Relaxed structures: HfTaNb

In HfTaNb, one Nb atom in 9 was replaced by Ti, V or Zr. All runs used one cell of 27 atoms, in which the atoms and the lattice relaxed.

HfTaNb (P3m1), relaxed in r2SCAN:
{"group": "P3m1", "cell": {"a": 4.737, "c": 2.972}, "sites": [["Hf", "1a", 0, 0, 0.0017], ["Nb", "1c", "2/3", "1/3", 0.3539], ["Ta", "1b", "1/3", "2/3", 0.5932]]}

HfTaNb (P3m1), relaxed in HSE06:
{"group": "P3m1", "cell": {"a": 4.754, "c": 2.976}, "sites": [["Hf", "1a", 0, 0, 0.0029], ["Nb", "1c", "2/3", "1/3", 0.3588], ["Ta", "1b", "1/3", "2/3", 0.5871]]}

HfTaNb (P3m1), relaxed in HSEsol:
{"group": "P3m1", "cell": {"a": 4.706, "c": 2.953}, "sites": [["Hf", "1a", 0, 0, 0.003], ["Nb", "1c", "2/3", "1/3", 0.3559], ["Ta", "1b", "1/3", "2/3", 0.5899]]}

Ti substituting for Nb in HfTaNb (P3m1), 1 in 9, relaxed in r2SCAN:
{"group": "R3m", "cell": {"a": 14.209, "c": 8.928}, "sites": [["Hf", "9b", 0.1095, 0.219, 0.5568], ["Hf", "9b", 0.11, 0.22, 0.8881], ["Hf", "9b", 0.1104, 0.5552, 0.8889], ["Nb", "3a", 0, 0, 0.0213], ["Nb", "3a", 0, 0, 0.3345], ["Nb", "18c", 0.0004, 0.3342, 0.6708], ["Ta", "9b", 0.2203, 0.4407, 0.4172], ["Ta", "9b", 0.2217, 0.4434, 0.7546], ["Ta", "9b", 0.2218, 0.4436, 0.0847], ["Ti", "3a", 0, 0, 0.6945]]}

Ti substituting for Nb in HfTaNb (P3m1), 1 in 9, relaxed in PBEsol:
{"group": "R3m", "cell": {"a": 14.069, "c": 8.834}, "sites": [["Hf", "9b", 0.1098, 0.2197, 0.5564], ["Hf", "9b", 0.1099, 0.2198, 0.8878], ["Hf", "9b", 0.1107, 0.5554, 0.8888], ["Nb", "3a", 0, 0, 0.0168], ["Nb", "3a", 0, 0, 0.3359], ["Nb", "18c", 0, 0.3329, 0.0031], ["Ta", "9b", 0.2206, 0.4412, 0.4195], ["Ta", "9b", 0.2215, 0.4431, 0.7561], ["Ta", "9b", 0.2219, 0.4438, 0.0866], ["Ti", "3a", 0, 0, 0.6894]]}

Ti substituting for Nb in HfTaNb (P3m1), 1 in 9, relaxed in HSE06:
{"group": "R3m", "cell": {"a": 14.238, "c": 8.967}, "sites": [["Hf", "9b", 0.1087, 0.2174, 0.5578], ["Hf", "9b", 0.1096, 0.5548, 0.8893], ["Hf", "9b", 0.1104, 0.2209, 0.8885], ["Nb", "3a", 0, 0, 0.0275], ["Nb", "3a", 0, 0, 0.3323], ["Nb", "18c", 0.0004, 0.3346, 0.6712], ["Ta", "9b", 0.2199, 0.4398, 0.4149], ["Ta", "9b", 0.2216, 0.4432, 0.0827], ["Ta", "9b", 0.2219, 0.4437, 0.752], ["Ti", "3a", 0, 0, 0.7039]]}

Ti substituting for Nb in HfTaNb (P3m1), 1 in 9, relaxed in HSEsol:
{"group": "R3m", "cell": {"a": 14.1, "c": 8.903}, "sites": [["Hf", "9b", 0.1087, 0.2175, 0.5578], ["Hf", "9b", 0.1096, 0.5548, 0.8893], ["Hf", "9b", 0.1103, 0.2206, 0.8884], ["Nb", "3a", 0, 0, 0.0266], ["Nb", "3a", 0, 0, 0.3324], ["Nb", "18c", 0.0005, 0.3347, 0.6704], ["Ta", "9b", 0.22, 0.44, 0.4157], ["Ta", "9b", 0.2217, 0.4434, 0.0832], ["Ta", "9b", 0.2218, 0.4436, 0.753], ["Ti", "3a", 0, 0, 0.7028]]}

V substituting for Nb in HfTaNb (P3m1), 1 in 9, relaxed in r2SCAN:
{"group": "R3m", "cell": {"a": 14.156, "c": 8.92}, "sites": [["Hf", "9b", 0.1084, 0.2167, 0.5572], ["Hf", "9b", 0.1107, 0.2213, 0.8887], ["Hf", "9b", 0.1111, 0.2221, 0.2227], ["Nb", "3a", 0, 0, 0.0023], ["Nb", "3a", 0, 0, 0.3392], ["Nb", "18c", 0.0003, 0.3341, 0.3391], ["Ta", "9b", 0.22, 0.11, 0.7537], ["Ta", "9b", 0.222, 0.4439, 0.7528], ["Ta", "9b", 0.222, 0.4441, 0.0856], ["V", "3a", 0, 0, 0.6885]]}

V substituting for Nb in HfTaNb (P3m1), 1 in 9, relaxed in PBEsol:
{"group": "R3m", "cell": {"a": 14.022, "c": 8.827}, "sites": [["Hf", "9b", 0.1088, 0.2177, 0.557], ["Hf", "9b", 0.1107, 0.2214, 0.8885], ["Hf", "9b", 0.111, 0.222, 0.2224], ["Nb", "3a", 0, 0, 0.0009], ["Nb", "3a", 0, 0, 0.3388], ["Nb", "18c", 0.0003, 0.3329, 0.6712], ["Ta", "9b", 0.2199, 0.11, 0.7549], ["Ta", "9b", 0.2219, 0.4438, 0.7542], ["Ta", "9b", 0.2221, 0.4442, 0.0878], ["V", "3a", 0, 0, 0.6849]]}

V substituting for Nb in HfTaNb (P3m1), 1 in 9, relaxed in HSE06:
{"group": "R3m", "cell": {"a": 14.201, "c": 8.933}, "sites": [["Hf", "9b", 0.1076, 0.2153, 0.5577], ["Hf", "9b", 0.1106, 0.5553, 0.8904], ["Hf", "9b", 0.1109, 0.2219, 0.8891], ["Nb", "3a", 0, 0, 0.0029], ["Nb", "3a", 0, 0, 0.3415], ["Nb", "18c", 0, 0.3346, 0.3398], ["Ta", "9b", 0.2199, 0.11, 0.7525], ["Ta", "9b", 0.2217, 0.4435, 0.0821], ["Ta", "9b", 0.2221, 0.111, 0.0845], ["V", "3a", 0, 0, 0.6942]]}

V substituting for Nb in HfTaNb (P3m1), 1 in 9, relaxed in HSEsol:
{"group": "R3m", "cell": {"a": 14.048, "c": 8.879}, "sites": [["Hf", "9b", 0.1077, 0.2155, 0.5579], ["Hf", "9b", 0.1109, 0.5554, 0.8903], ["Hf", "9b", 0.1109, 0.2219, 0.8891], ["Nb", "3a", 0, 0, 0.0004], ["Nb", "3a", 0, 0, 0.3412], ["Nb", "18c", 0.0002, 0.3347, 0.339], ["Ta", "9b", 0.2195, 0.1097, 0.7535], ["Ta", "9b", 0.2219, 0.4437, 0.0839], ["Ta", "9b", 0.2221, 0.4442, 0.7512], ["V", "3a", 0, 0, 0.6927]]}

Zr substituting for Nb in HfTaNb (P3m1), 1 in 9, relaxed in r2SCAN:
{"group": "R3m", "cell": {"a": 14.277, "c": 8.933}, "sites": [["Hf", "9b", 0.1087, 0.5544, 0.2232], ["Hf", "9b", 0.1104, 0.5552, 0.8893], ["Hf", "9b", 0.1111, 0.5555, 0.5556], ["Nb", "3a", 0, 0, 0.0265], ["Nb", "3a", 0, 0, 0.3354], ["Nb", "18c", 0.0002, 0.3346, 0.6704], ["Ta", "9b", 0.2189, 0.4379, 0.4167], ["Ta", "9b", 0.2218, 0.4436, 0.7543], ["Ta", "9b", 0.2218, 0.4436, 0.0855], ["Zr", "3a", 0, 0, 0.6885]]}

Zr substituting for Nb in HfTaNb (P3m1), 1 in 9, relaxed in PBEsol:
{"group": "R3m", "cell": {"a": 14.13, "c": 8.845}, "sites": [["Hf", "9b", 0.1089, 0.5545, 0.2226], ["Hf", "9b", 0.1107, 0.5553, 0.8891], ["Hf", "9b", 0.1108, 0.2216, 0.8887], ["Nb", "3a", 0, 0, 0.0214], ["Nb", "3a", 0, 0, 0.3352], ["Nb", "18c", 0.0003, 0.3343, 0.6698], ["Ta", "9b", 0.2192, 0.4384, 0.4197], ["Ta", "9b", 0.2217, 0.4435, 0.7561], ["Ta", "9b", 0.2219, 0.4438, 0.0871], ["Zr", "3a", 0, 0, 0.6817]]}

Zr substituting for Nb in HfTaNb (P3m1), 1 in 9, relaxed in HSE06:
{"group": "R3m", "cell": {"a": 14.304, "c": 8.973}, "sites": [["Hf", "9b", 0.1091, 0.5546, 0.2239], ["Hf", "9b", 0.1099, 0.555, 0.5562], ["Hf", "9b", 0.11, 0.555, 0.8898], ["Nb", "3a", 0, 0, 0.0341], ["Nb", "3a", 0, 0, 0.3384], ["Nb", "18c", 0.0015, 0.3334, 0.0033], ["Ta", "9b", 0.2186, 0.4372, 0.4136], ["Ta", "9b", 0.2215, 0.4431, 0.0836], ["Ta", "9b", 0.2217, 0.4434, 0.7511], ["Zr", "3a", 0, 0, 0.6994]]}

Zr substituting for Nb in HfTaNb (P3m1), 1 in 9, relaxed in HSEsol:
{"group": "R3m", "cell": {"a": 14.167, "c": 8.903}, "sites": [["Hf", "9b", 0.1091, 0.5545, 0.224], ["Hf", "9b", 0.11, 0.555, 0.89], ["Hf", "9b", 0.11, 0.555, 0.5561], ["Nb", "3a", 0, 0, 0.0321], ["Nb", "3a", 0, 0, 0.3369], ["Nb", "18c", 0, 0.3348, 0.6696], ["Ta", "9b", 0.2187, 0.4373, 0.4147], ["Ta", "9b", 0.2216, 0.4432, 0.0841], ["Ta", "9b", 0.2218, 0.4436, 0.7521], ["Zr", "3a", 0, 0, 0.6972]]}
